Orthorhombic Eu2Mg2SiGe from first principles

This crystal was derived from SrMgSi (Pnma) by replacing 50% of the Si by Ge in an ordered pattern, then replacing Sr by Eu.

We optimised the atoms and lattice with plane-wave PBEsol in our DFT code, keeping the symmetry. We then ran LDA+U (VASP; U = 6 eV on Eu f) on the result. For comparison we relaxed it with the hybrid HSE06 (our DFT code).

Computing times, on virtual CPUs of a shared AMD EPYC server
Method | k-points | One run
PBEsol (our DFT code) | 4×7×4 | 96 s on 2 CPUs
LDA+U (VASP) | 4×7×4 | not given
r2SCAN (our DFT code) | 4×7×4 | 2.2 min on 2 CPUs
TASK (VASP) | 4×7×4 | not given
HSE06 (our DFT code) | 4×7×4 | 3.3 min on 16 CPUs
One run is the wall time to compute the 12-atom cell from scratch, at fixed geometry with those k-points, plus any analysis of its bands, orbitals and charges, which differs between methods.

PBEsol: Without U the 4f levels lie too near the Fermi level. HSE06: An open 4f shell can settle in one of several states, which need not be the lowest. LDA+U: An open 4f shell can settle in one of several states. HSE06 tends to make a metal's bands too wide and its moments too large, so a GGA is often nearer to measurement. The density of states is a broadened average over interpolated bands, and can be 20% or more from the value at the Fermi level itself. Bulk Eu2Mg2SiGe was computed with parallel spins. At its relaxed geometry under PBEsol, the lower of two antiparallel starts ends about 15 meV per magnetic atom higher, and no other order was tried.

{"space_group": "Pmc21 (No. 26)", "abc_angstrom": [4.428, 8.388, 7.445], "angles": [90, 90, 90], "sites": [["Mg", "2b", 0.5, 0.1886, 0.8527], ["Mg", "2a", 0, 0.3151, 0.1455], ["Ge", "2b", 0.5, 0.1357, 0.2291], ["Si", "2a", 0, 0.6349, 0.2717], ["Eu", "2b", 0.5, 0.4325, 0.4812], ["Eu", "2a", 0, 0.0684, 0.5198]]}

Property | PBEsol | HSE06 | LDA+U
Formation energy (eV/atom) | −0.575 | −0.551 | n/a
Spin moment per atom (μB) | 2.33 | 2.33 | 2.34
Volume per atom (Å³) | 23.05 | 24.75 | n/a
Bulk modulus (GPa) | 52 | n/a | n/a
Density of states within 0.4 eV of E_F (states/eV per atom) | 2.35 | 0.09 | 0.25

It has no band gap in PBEsol, and the states at the Fermi level are mainly Eu f. It has none in HSE06 either.

At 0 K, PBEsol finds no imaginary vibration at the zone centre.